Crystal record: Nb4Co5Ni3 (Pm)

This crystal was built from NbCo2 (P63/mmc) by replacing 37.5% of the Co by Ni in an ordered pattern.

Structure relaxed by PBEsol in the program VASP. Relaxed separately: the machine-learned potential PET-OMat-S.

Computing times, on virtual CPUs of a shared Intel Xeon server
Method | k-points | One run
PBEsol (VASP) | 8×8×4 | 84 s on 12 CPUs
r2SCAN (VASP) | 8×8×4 | 7.4 min on 8 CPUs
PET-OMat-S | n/a | under 1 s on 1 CPU
One run is the wall time to compute the 12-atom cell from scratch, at fixed geometry with those k-points, plus any analysis of its bands, orbitals and charges, which differs between methods.

The properties listed below are for a state with no moment on Co or Ni. The density of states is a broadened average over interpolated bands, and can be 20% or more from the value at the Fermi level itself.

data_Nb4Co5Ni3
_symmetry_space_group_name_H-M 'Pm'
_symmetry_Int_Tables_number 6
_cell_length_a 4.689
_cell_length_b 7.691
_cell_length_c 4.705
_cell_angle_alpha 90
_cell_angle_beta 119.67
_cell_angle_gamma 90
loop_
_atom_site_label
_atom_site_fract_x
_atom_site_fract_y
_atom_site_fract_z
Co1 0.9986 0.2493 0.9986
Ni1 0.1691 0 0.8302
Ni2 0.833 0.5 0.1695
Co2 0.8345 0.5 0.6684
Co3 0.1694 0 0.3334
Co4 0.6678 0 0.8323
Ni3 0.3378 0.5 0.1714
Nb1 0.6645 0.1848 0.3323
Nb2 0.3311 0.3122 0.6665

At 0 K, PET-OMat-S finds a vibration that is very soft or unstable. Its PBEsol energy of mixing from NbCo2 and NbNi2 in the P63/mmc structure is +6 meV/atom.

Property | PBEsol | PET-OMat-S
Formation energy (eV/atom) | −0.202 | −0.157
Volume per atom (Å³) | 12.29 | 12.82
Bulk modulus (GPa) | n/a | 193
Density of states within 0.4 eV of E_F (states/eV per atom) | 1.42 | n/a

It has no band gap in PBEsol, and the states at the Fermi level are mainly Co d and Nb d.